Trigonal TiVO3 from first principles

The starting structure is Materials Project mp-1216763.

VASP relaxed the atoms and the lattice in PBE+U, with PBE PAW potentials (O, Ti_pv, V_pv), a 520 eV cutoff, Gaussian smearing of 0.05 eV, U = 3.25 eV on V d and 5×5×5 k-points along the computed cell's own vectors. r2SCAN was run once at that geometry, with no U, from the same starting spins. The spins are collinear and spin–orbit coupling is left out, so no moment has an orbital part. An atom's moment is the part within a sphere round it, so the atoms' moments needn't add up to the cell's. In a test, such moments on V to Ni lay typically 0.2 to 0.4 μB from measured ordered moments. In a test, a search of spin orders like the one below ended with antiparallel spins for three in four known antiferromagnets, and with parallel ones for seven in eight ferromagnets.

Computing times, on virtual CPUs of a shared Intel Xeon server
Method | k-points | Work | Runs | Total CPU time
PBE+U (VASP) | 5×5×5 | 1 cell of 10 atoms, relaxed | 7 | 37 min
r2SCAN (VASP) | 5×5×5 | 1 cell of 10 atoms, fixed geometry | 1 | 6 min
A total includes any relaxation, mostly from another method's geometry, and further runs for band edges, spin states, other properties or references, whose cells and meshes can differ.

The PBE+U formation energy is against the pure elements, each relaxed by the same method but with no U on V. It includes the fitted corrections of Wang et al. (2021) that the Materials Project uses: −0.687 eV for each O and −1.700 eV for each V. In a test on known compounds, such values lay typically 0.05 eV per atom from measured enthalpies, and over 0.18 in one case of ten. It doesn't show whether the crystal is stable against other compounds.

Property | Method and value
Net spin moment of the 10-atom cell | PBE+U gives 0.00 μB, r2SCAN gives 0.00 μB
Formation energy | PBE+U gives −2.983 eV/atom
Volume | PBE+U gives 10.85 Å³ per atom

In PBE+U the state given has antiparallel spins that cancel, and a gap at the computed k-points. Its spins started with sizes of 3 μB on V. The crystal was first relaxed from a start with parallel spins, and two other patterns of signs were then tried at that geometry. The lower lay 42 meV per atom of V below the first state, so it was relaxed in its turn and is the one given. The first had parallel spins, with a net moment of 6.00 μB for this cell. An order that wasn't tried may lie lower. The relaxation kept the symmetry of the atoms and their starting spins. Any distortions of under 0.02 Å were then averaged out.

The crystal is trigonal (R3c). Its 10-atom cell in JSON:
{"lattice_angstrom": [[2.5772, 1.488, 4.7173], [-2.5772, 1.488, 4.7173], [0.0, -2.9759, 4.7173]], "species": ["O", "O", "O", "O", "O", "O", "Ti", "Ti", "V", "V"], "fractional": [[0.4549, 0.719, 0.0734], [0.0734, 0.4549, 0.719], [0.719, 0.0734, 0.4549], [0.9549, 0.5734, 0.219], [0.219, 0.9549, 0.5734], [0.5734, 0.219, 0.9549], [0.8533, 0.8533, 0.8533], [0.3533, 0.3533, 0.3533], [0.6493, 0.6493, 0.6493], [0.1493, 0.1493, 0.1493]]}

Spin moments in μB, in the same order of atoms:
PBE+U: 0.00 0.00 0.00 0.00 0.00 0.00 0.02 −0.02 2.45 −2.45
r2SCAN: 0.00 0.00 0.00 0.00 0.00 0.00 0.01 −0.01 2.30 −2.30